Crystal record: BiSbS2 (P3m1)

This crystal was modelled from BiSbTe2 (P3m1) by replacing Te by S.

Method
PBE+D3(BJ): plane-wave DFT (VASP), gave the structure

Computing times, on virtual CPUs of a shared server
Method | k-points | One run
PBE+D3(BJ) (VASP) | 9×9×2 | 3.8 min on 2 CPUs
r2SCAN+rVV10 (VASP) | 9×9×2 | 40 min on 1 CPU
One run is the wall time to compute the 12-atom cell from scratch, at fixed geometry with those k-points, plus any analysis of its bands, orbitals and charges, which differs between methods.

The density of states is a broadened average over interpolated bands, and can be 20% or more from the value at the Fermi level itself. The formation energy's elemental references include the S8 molecule.

Properties
Formation energy (eV/atom): PBE+D3(BJ) gives −0.290
Volume per atom (Å³): PBE+D3(BJ) gives 26.09
Density of states within 0.4 eV of E_F (states/eV per atom): PBE+D3(BJ) gives 0.12

It has no band gap in PBE+D3(BJ), and the states at the Fermi level are mainly Sb p and Bi p.

Structure
The crystal is trigonal (P3m1). Its primitive cell in extended XYZ format, in Å:
12
Lattice="3.4503 -1.9921 0 0 3.9841 0 0 0 22.7723" pbc="T T T"
Sb 0 0 12.323
Sb 2.3 0 16.354
Sb 2.3 0 6.399
S 1.15 1.992 4.656
S 0 0 18.125
S 1.15 1.992 21.495
S 0 0 1.275
S 1.15 1.992 14.949
S 0 0 7.812
Bi 2.3 0 20.038
Bi 2.3 0 2.724
Bi 1.15 1.992 10.484